Relaxed structures: MgO

One point defect at a time was put into strained MgO: O vacancy; Mg vacancy. The perfect cell has 36 atoms. Its lattice was held, and the atoms relaxed.

MgO (P63mc), under +2.25% of biaxial strain in the (0001) plane, relaxed in PBE (VASP):
{"group": "P6_3mc", "cell": {"a": 3.386, "c": 4.854}, "sites": [["Mg", "2b", "1/3", "2/3", 0.9818], ["O", "2b", "1/3", "2/3", 0.3985]]}

A neutral O vacancy in MgO (P63mc), under +2.25% of biaxial strain in the (0001) plane, 36-atom cell, relaxed in PBE (VASP):
{"group": "R3m", "cell": {"a": 10.159, "c": 14.561}, "sites": [["Mg", "3a", 0, 0, 0.2735], ["Mg", "3a", 0, 0, 0.6067], ["Mg", "3a", 0, 0, 0.9316], ["Mg", "9b", 0.109, 0.5545, 0.4371], ["Mg", "9b", 0.1105, 0.2209, 0.1044], ["Mg", "9b", 0.1109, 0.2217, 0.4399], ["Mg", "18c", 0.0007, 0.3338, 0.9385], ["O", "3a", 0, 0, 0.4119], ["O", "3a", 0, 0, 0.7461], ["O", "9b", 0.1102, 0.5551, 0.5763], ["O", "9b", 0.1108, 0.2215, 0.2433], ["O", "9b", 0.111, 0.222, 0.5789], ["O", "18c", 0.0014, 0.3346, 0.0773]]}

A neutral Mg vacancy in MgO (P63mc), under +2.25% of biaxial strain in the (0001) plane, 36-atom cell, spin-polarized, relaxed in PBE (VASP):
{"group": "R3m", "cell": {"a": 10.159, "c": 14.561}, "sites": [["Mg", "3a", 0, 0, 0.2636], ["Mg", "3a", 0, 0, 0.608], ["Mg", "9b", 0.1071, 0.5536, 0.7631], ["Mg", "9b", 0.1086, 0.2173, 0.7801], ["Mg", "9b", 0.1099, 0.2198, 0.4369], ["Mg", "18c", 0.0085, 0.3401, 0.2727], ["O", "3a", 0, 0, 0.0913], ["O", "3a", 0, 0, 0.4033], ["O", "3a", 0, 0, 0.7447], ["O", "9b", 0.0861, 0.5431, 0.5832], ["O", "9b", 0.1085, 0.5543, 0.9061], ["O", "9b", 0.1087, 0.2175, 0.5744], ["O", "18c", 0.0055, 0.3375, 0.4109]]}
